Relaxed structures: Mo2RhNi

Superlattices of Mo2RhNi and Mo2RhCo were built with (100) interfaces. Each has n planes of Ni and then n of Co, and n was varied. Indices refer to the conventional cell of the ordered crystal (Pmmn). Each stands free: its atoms and lattice relaxed, so the two kinds of layer share one in-plane lattice. The two pure crystals are given unstrained, in the same structure.

Mo4Rh2CoNi (Pmm2), 1 + 1 superlattice, relaxed in PBEsol (VASP):
{"group": "Pmm2", "cell": {"a": 4.311, "b": 5.307, "c": 4.705}, "sites": [["Co", "1d", 0.5, 0.5, 0.676], ["Mo", "2g", 0, 0.2519, 0.8269], ["Mo", "2h", 0.5, 0.2544, 0.173], ["Ni", "1a", 0, 0, 0.3296], ["Rh", "1b", 0, 0.5, 0.3358], ["Rh", "1c", 0.5, 0, 0.6589]]}

Mo4Rh2CoNi (P21/m), 2 + 2 superlattice, relaxed in PBEsol (VASP):
{"group": "P2_1/m", "cell": {"a": 4.704, "b": 5.309, "c": 8.622, "beta": 90.03}, "sites": [["Co", "2e", 0.3233, 0.75, 0.3749], ["Mo", "4f", 0.1712, 0.501, 0.1271], ["Mo", "4f", 0.1761, 0.0028, 0.6235], ["Ni", "2e", 0.3305, 0.75, 0.8752], ["Rh", "2e", 0.337, 0.25, 0.3748], ["Rh", "2e", 0.3396, 0.25, 0.8758]]}

Mo2RhCo (Pmmn), relaxed in PBEsol (VASP):
{"group": "Pmmn", "origin": 2, "cell": {"a": 4.305, "b": 5.32, "c": 4.685}, "sites": [["Co", "2a", 0.25, 0.25, 0.6778], ["Mo", "4e", 0.25, 0.5, 0.1744], ["Rh", "2b", 0.25, 0.75, 0.6634]]}
